EuNi4Cd4 (P63/mmc)

The starting structure is that of DyPt4In4 (P63/mmc), with Dy replaced by Eu, Pt replaced by Ni, and In replaced by Cd.

VASP relaxed the atoms and the lattice in PBE+U, with PBE PAW potentials (Ni_pv, Cd, Eu), a 520 eV cutoff, Gaussian smearing of 0.1 eV, U = 6 eV on Eu f and 7×7×2 k-points along the computed cell's own vectors. The spins are collinear and spin–orbit coupling is left out, so no moment has an orbital part. An atom's moment is the part within a sphere round it, so the atoms' moments needn't add up to the cell's. In a test, a search of spin orders like the one below ended with antiparallel spins for three in four known antiferromagnets, and with parallel ones for seven in eight ferromagnets.

Computing times, on virtual CPUs of a shared Intel Xeon server
Method | k-points | Work | Runs | Total CPU time
PBE+U (VASP) | 7×7×2 | 1 cell of 18 atoms, relaxed | 6 | 38 h
A total includes any relaxation, mostly from another method's geometry, and further runs for band edges, spin states, other properties or references, whose cells and meshes can differ.

The PBE+U formation energy is against the pure elements, each relaxed by the same method, and has no fitted corrections. In a test on known compounds, such values lay typically 0.05 eV per atom from measured enthalpies, and over 0.18 in one case of ten.

The crystal is hexagonal, P63/mmc (No. 194), with a = 4.403 Å, c = 20.425 Å. These and the sites are of the conventional cell, and the computed one has 18 atoms.

Element | Site | Position | Spin moment in PBE+U (μB)
Ni | 4f | 1/3, 2/3, 0.1009 | −0.03
Ni | 4f | 2/3, 1/3, 0.1597 | −0.06
Cd | 4f | 2/3, 1/3, 0.0346 | 0.00
Cd | 4e | 0, 0, 0.1334 | 0.00
Eu | 2c | 1/3, 2/3, 1/4 | 6.72

Net spin moment of the 18-atom cell: PBE+U gives 14.02 μB
Formation energy: PBE+U gives 0.034 eV/atom
Volume: PBE+U gives 19.05 Å³ per atom

In PBE+U the state given has parallel spins, and no gap or one of under 0.1 eV. Its spins started with sizes of 1.5 μB on Ni and 7 μB on Eu. The crystal was first relaxed from a start with the spin of Eu opposed to those of the 3d metals, and two other patterns of signs were then tried at that geometry. The first state is the one given. The nearest other had antiparallel spins that cancel, and lay within 1 meV per atom of Eu of it, above or below. So small a difference leaves the true order open. The relaxation kept the symmetry of the atoms and their starting spins. Any distortions of under 0.02 Å were then averaged out.

As the formation energy is positive, the crystal is unstable against its elements in this method.